Relaxed structures: BP

In BP, every P atom was replaced by N, As or Sb. Each began in the structure of BP, and the atoms and the lattice relaxed within its symmetry.

BP (P42/mnm), relaxed in HSE06 (VASP):
{"group": "P4_2/mnm", "cell": {"a": 5.53, "c": 3.187}, "sites": [["B", "4f", 0.1783, 0.1783, 0], ["P", "4g", 0.1805, 0.8195, 0]]}

BN (P42/mnm), relaxed in HSE06 (VASP):
{"group": "P4_2/mnm", "cell": {"a": 4.389, "c": 2.533}, "sites": [["B", "4f", 0.174, 0.174, 0], ["N", "4g", 0.1875, 0.8125, 0]]}

BN (P42/mnm), relaxed in PBEsol (VASP):
{"group": "P4_2/mnm", "cell": {"a": 4.401, "c": 2.54}, "sites": [["B", "4f", 0.1741, 0.1741, 0], ["N", "4g", 0.1876, 0.8124, 0]]}

BN (P42/mnm), relaxed in r2SCAN (VASP):
{"group": "P4_2/mnm", "cell": {"a": 4.407, "c": 2.541}, "sites": [["B", "4f", 0.1743, 0.1743, 0], ["N", "4g", 0.1878, 0.8122, 0]]}

BAs (P42/mnm), relaxed in HSE06 (VASP):
{"group": "P4_2/mnm", "cell": {"a": 5.84, "c": 3.364}, "sites": [["As", "4g", 0.1814, 0.8186, 0], ["B", "4f", 0.1773, 0.1773, 0]]}

BAs (P42/mnm), relaxed in PBEsol (VASP):
{"group": "P4_2/mnm", "cell": {"a": 5.849, "c": 3.369}, "sites": [["As", "4g", 0.1816, 0.8184, 0], ["B", "4f", 0.1773, 0.1773, 0]]}

BAs (P42/mnm), relaxed in r2SCAN (VASP):
{"group": "P4_2/mnm", "cell": {"a": 5.86, "c": 3.373}, "sites": [["As", "4g", 0.1816, 0.8184, 0], ["B", "4f", 0.1773, 0.1773, 0]]}

BAs (P42/mnm), held on the lattice of BP, relaxed in HSE06 (VASP):
{"group": "P4_2/mnm", "cell": {"a": 5.53, "c": 3.187}, "sites": [["As", "4g", 0.1826, 0.8174, 0], ["B", "4f", 0.1774, 0.1774, 0]]}

BAs (P42/mnm), held on the lattice of BP, relaxed in PBEsol (VASP):
{"group": "P4_2/mnm", "cell": {"a": 5.534, "c": 3.188}, "sites": [["As", "4g", 0.183, 0.817, 0], ["B", "4f", 0.1773, 0.1773, 0]]}

BAs (P42/mnm), held on the lattice of BP, relaxed in r2SCAN (VASP):
{"group": "P4_2/mnm", "cell": {"a": 5.545, "c": 3.194}, "sites": [["As", "4g", 0.1827, 0.8173, 0], ["B", "4f", 0.1775, 0.1775, 0]]}
